Relaxed structures: TlGaSeTe

Sheets with different numbers of (0001) layers were taken from layered TlGaSeTe, stacked as in the bulk. Indices refer to the conventional cell of the ordered crystal (R3m). Each sheet stands free in vacuum, and its atoms and in-plane lattice relaxed.

A sheet of TlGaSeTe (R3m), 1 layer, relaxed in PBE+D3(BJ) (GPAW):
4
Lattice="4.063 0 0 -2.0315 3.5187 0 0 0 18.2722" pbc="T T F"
Te 2.031 1.173 6.492
Tl 0 0 8.118
Ga 0 0 10.746
Se 2.031 1.173 11.797

A sheet of TlGaSeTe (R3m), 3 layers, relaxed in PBE+D3(BJ) (GPAW):
12
Lattice="4.0762 0 0 -2.0381 3.5301 0 0 0 34.7747" pbc="T T F"
Te 2.038 1.177 6.432
Tl 0 0 8.059
Ga 0 0 10.689
Se 2.038 1.177 11.731
Te 0 0 14.759
Tl 0 2.353 16.369
Ga 0 2.353 18.998
Se 0 0 20.035
Te 0 2.353 23.072
Tl 2.038 1.177 24.679
Ga 2.038 1.177 27.309
Se 0 2.353 28.347
